Computed properties of HfWVC3 (P-3m1)

HfWVC3 was derived from HfWVC3 (P3m1; itself made from TiWTaC3 by substitution) by rearranging the V and W atoms into a pattern of space group P-3m1.

How was it computed?
PBE: plane-wave DFT, gave the structure
PET-OMat-S: machine-learned potential, relaxed for itself

Computing times, on virtual CPUs of a shared Intel Xeon (Granite Rapids) server
Method | k-points | One run
PBE | 12×12×2 | 81 s on 1 CPU
r2SCAN+SOC | 12×12×2 | 13 min on 1 CPU
PET-OMat-S | n/a | under 1 s on 1 CPU
One run is the wall time to compute the 12-atom cell from scratch, at fixed geometry with those k-points, plus any analysis of its bands, orbitals and charges, which differs between methods.

The density of states is a broadened average over interpolated bands, and can be 20% or more from the value at the Fermi level itself. The formation energy's elemental references include diamond-cubic C. The k-mesh alone can make changes of about 3% in the density of states, so its trend here is hardly resolved.

Where are the atoms?
The crystal is trigonal (P-3m1). Its primitive cell in POSCAR format:
HfWVC3
1.0
3.1201 0 0
-1.5601 2.7021 0
0 0 15.1215
C V W Hf
6 2 2 2
Direct
0.3333 0.6667 0.3408
0.3333 0.6667 0.8415
0 0 0.4936
0 0 0.0064
0.6667 0.3333 0.1592
0.6667 0.3333 0.6585
0.3333 0.6667 0.0802
0.6667 0.3333 0.4198
0.3333 0.6667 0.5746
0.6667 0.3333 0.9254
0 0 0.25
0 0 0.75

What does the calculation predict?
Method | Formation energy (eV/atom) | Volume per atom (Å³) | Bulk modulus (GPa) | Density of states within 0.4 eV of E_F (states/eV per atom)
PBE | −0.419 | 10.62 | n/a | 0.47
PET-OMat-S | −0.431 | 10.64 | 288 | n/a

It has no band gap in PBE, and the states at the Fermi level are mainly V d and W d.

What is known of its stability?
At 0 K, PBE finds no imaginary vibration at the zone centre, though PET-OMat-S finds a vibration that is very soft or unstable. In PBE another ordering, of space group P3m1, lies 5 meV/atom lower.